Relaxed structures: WCrO6

Shear strain was applied to WCrO6 between [010] and [001]. The strain is the decrease of the right angle between them, in hundredths of a radian. Indices refer to the conventional cell of the ordered crystal (Cmm2). On the tetragonal axes of the simpler crystal in which Cr and W aren't told apart, [001] is of the type <001> and [010] is of the type <110>. Only the atoms relaxed in the strained cells.

WCrO6 (Cmm2), +1.8% shear strain between [010] and [001], relaxed in PBE (VASP):
{"group": "Cm", "cell": {"a": 10.754, "b": 10.652, "c": 3.806, "beta": 91.03}, "sites": [["Cr", "4b", 0.4999, 0.2219, 0.9309], ["O", "2a", 0.2458, 0.5, 0.511], ["O", "2a", 0.2548, 0, 0.5113], ["O", "4b", 0.12, 0.372, 0.0036], ["O", "4b", 0.1204, 0.1292, 0.0084], ["O", "4b", 0.3802, 0.3708, 0.014], ["O", "4b", 0.3804, 0.1279, 0.0009], ["O", "4b", 0.4985, 0.2448, 0.5151], ["W", "2a", 0.2246, 0, 0.0184], ["W", "2a", 0.2761, 0.5, 0.0135]]}

WCrO6 (Cmm2), +3.6% shear strain between [010] and [001], relaxed in PBE (VASP):
{"group": "Cm", "cell": {"a": 10.755, "b": 10.652, "c": 3.807, "beta": 92.06}, "sites": [["Cr", "4b", 0.4998, 0.2218, 0.9312], ["O", "2a", 0.2461, 0.5, 0.5109], ["O", "2a", 0.2551, 0, 0.5113], ["O", "4b", 0.1202, 0.372, 0.0053], ["O", "4b", 0.1207, 0.1292, 0.0054], ["O", "4b", 0.3806, 0.3708, 0.0168], ["O", "4b", 0.3806, 0.1278, 0.0001], ["O", "4b", 0.4969, 0.2445, 0.5153], ["W", "2a", 0.2249, 0, 0.0194], ["W", "2a", 0.2764, 0.5, 0.0104]]}

WCrO6 (Cmm2), +5.4% shear strain between [010] and [001], relaxed in PBE (VASP):
{"group": "Cm", "cell": {"a": 10.757, "b": 10.652, "c": 3.808, "beta": 93.09}, "sites": [["Cr", "4b", 0.4997, 0.2217, 0.9315], ["O", "2a", 0.2462, 0.5, 0.5107], ["O", "2a", 0.2554, 0, 0.5112], ["O", "4b", 0.1205, 0.3719, 0.0072], ["O", "4b", 0.1208, 0.1292, 0.0023], ["O", "4b", 0.3807, 0.1277, 0.9993], ["O", "4b", 0.381, 0.3708, 0.0196], ["O", "4b", 0.4954, 0.2442, 0.5155], ["W", "2a", 0.2252, 0, 0.02], ["W", "2a", 0.2768, 0.5, 0.0074]]}
